Relaxed structures: Ti4Mn3Pd

A uniaxial stress strained Ti4Mn3Pd along [110]. Positive strain is tensile. Indices refer to the conventional cell of the ordered crystal (P4/mmm). On the cubic axes of the simpler crystal in which Mn and Pd aren't told apart, [110] is of the type <100>. The atoms and the rest of the lattice relaxed, so that the only stress is the imposed one.

Ti4Mn3Pd (P4/mmm), -1.6% uniaxial strain along [110], spin-polarized, relaxed in PBEsol (GPAW):
{"group": "Cmmm", "cell": {"a": 5.866, "b": 5.982, "c": 6.025}, "sites": [["Mn", "2a", 0, 0, 0], ["Mn", "2b", 0, 0.5, 0], ["Mn", "2d", 0, 0, 0.5], ["Pd", "2c", 0, 0.5, 0.5], ["Ti", "8m", 0.25, 0.25, 0.2378]]}

Ti4Mn3Pd (P4/mmm), -0.8% uniaxial strain along [110], spin-polarized, relaxed in PBEsol (GPAW):
{"group": "Cmmm", "cell": {"a": 5.914, "b": 5.972, "c": 6.01}, "sites": [["Mn", "2a", 0, 0, 0], ["Mn", "2b", 0, 0.5, 0], ["Mn", "2d", 0, 0, 0.5], ["Pd", "2c", 0, 0.5, 0.5], ["Ti", "8m", 0.25, 0.25, 0.2378]]}

Ti4Mn3Pd (P4/mmm), +0.8% uniaxial strain along [110], spin-polarized, relaxed in r2SCAN (VASP) (doubtful):
{"group": "Cmmm", "cell": {"a": 6.08, "b": 6.138, "c": 6.061}, "sites": [["Mn", "2a", 0, 0, 0], ["Mn", "2b", 0, 0.5, 0], ["Mn", "2d", 0, 0, 0.5], ["Pd", "2c", 0, 0.5, 0.5], ["Ti", "8m", 0.25, 0.25, 0.2361]]}

Ti4Mn3Pd (P4/mmm), +0.8% uniaxial strain along [110], spin-polarized, relaxed in PBEsol (GPAW):
{"group": "Cmmm", "cell": {"a": 5.951, "b": 6.009, "c": 5.982}, "sites": [["Mn", "2a", 0, 0, 0], ["Mn", "2b", 0, 0.5, 0], ["Mn", "2d", 0, 0, 0.5], ["Pd", "2c", 0, 0.5, 0.5], ["Ti", "8m", 0.25, 0.25, 0.2381]]}

Ti4Mn3Pd (P4/mmm), +1.6% uniaxial strain along [110], spin-polarized, relaxed in r2SCAN (VASP) (doubtful):
{"group": "Cmmm", "cell": {"a": 6.074, "b": 6.187, "c": 6.047}, "sites": [["Mn", "2a", 0, 0, 0], ["Mn", "2b", 0, 0.5, 0], ["Mn", "2d", 0, 0, 0.5], ["Pd", "2c", 0, 0.5, 0.5], ["Ti", "8m", 0.25, 0.25, 0.2361]]}

Ti4Mn3Pd (P4/mmm), +1.6% uniaxial strain along [110], spin-polarized, relaxed in PBEsol (GPAW):
{"group": "Cmmm", "cell": {"a": 5.94, "b": 6.057, "c": 5.968}, "sites": [["Mn", "2a", 0, 0, 0], ["Mn", "2b", 0, 0.5, 0], ["Mn", "2d", 0, 0, 0.5], ["Pd", "2c", 0, 0.5, 0.5], ["Ti", "8m", 0.25, 0.25, 0.2383]]}

Ti4Mn3Pd (P4/mmm), +1.6% uniaxial strain along [110], other dimensions held, spin-polarized, relaxed in r2SCAN (VASP) (doubtful):
{"group": "Cmmm", "cell": {"a": 6.089, "b": 6.187, "c": 6.078}, "sites": [["Mn", "2a", 0, 0, 0], ["Mn", "2b", 0, 0.5, 0], ["Mn", "2d", 0, 0, 0.5], ["Pd", "2c", 0, 0.5, 0.5], ["Ti", "8m", 0.25, 0.25, 0.2356]]}

Ti4Mn3Pd (P4/mmm), +1.6% uniaxial strain along [110], other dimensions held, spin-polarized, relaxed in PBEsol (GPAW):
{"group": "Cmmm", "cell": {"a": 5.961, "b": 6.057, "c": 5.996}, "sites": [["Mn", "2a", 0, 0, 0], ["Mn", "2b", 0, 0.5, 0], ["Mn", "2d", 0, 0, 0.5], ["Pd", "2c", 0, 0.5, 0.5], ["Ti", "8m", 0.25, 0.25, 0.2382]]}
